Relaxed structures: PbSnSSe

The amount of Li in PbSnSSe was varied, by putting it in place of one Sn atom in cells of 28 and 16 atoms. In each cell the atoms and the lattice relaxed.

PbSnSSe (R3m), relaxed in PBE (VASP):
{"group": "R3m", "cell": {"a": 4.265, "c": 20.993}, "sites": [["Pb", "3a", 0, 0, 0.506], ["S", "3a", 0, 0, 0.2498], ["Se", "3a", 0, 0, 0.745], ["Sn", "3a", 0, 0, 0.9991]]}

Li substituting for Sn in PbSnSSe (R3m), 14.3% Li, relaxed in PBE (VASP):
{"group": "R3", "cell": {"a": 11.218, "c": 20.665}, "sites": [["Li", "3a", 0, 0, 0.9904], ["Pb", "3a", 0, 0, 0.5043], ["Pb", "9b", 0.0453, 0.8091, 0.1704], ["Pb", "9b", 0.141, 0.4313, 0.5032], ["S", "3a", 0, 0, 0.2531], ["S", "9b", 0.0478, 0.8126, 0.9216], ["S", "9b", 0.1426, 0.4286, 0.2528], ["Se", "3a", 0, 0, 0.7464], ["Se", "9b", 0.0471, 0.8092, 0.4137], ["Se", "9b", 0.1456, 0.4323, 0.7456], ["Sn", "9b", 0.0533, 0.8078, 0.6639], ["Sn", "9b", 0.1412, 0.4218, 0.9974]]}

Li substituting for Sn in PbSnSSe (R3m), 25% Li, relaxed in PBE (VASP):
{"group": "R3m", "cell": {"a": 8.407, "c": 20.553}, "sites": [["Li", "3a", 0, 0, 0.0091], ["Pb", "3a", 0, 0, 0.4992], ["Pb", "9b", 0.1672, 0.3344, 0.8282], ["S", "3a", 0, 0, 0.7464], ["S", "9b", 0.0049, 0.5024, 0.7451], ["Se", "3a", 0, 0, 0.2532], ["Se", "9b", 0.1698, 0.3396, 0.589], ["Sn", "9b", 0.1669, 0.3338, 0.3351]]}
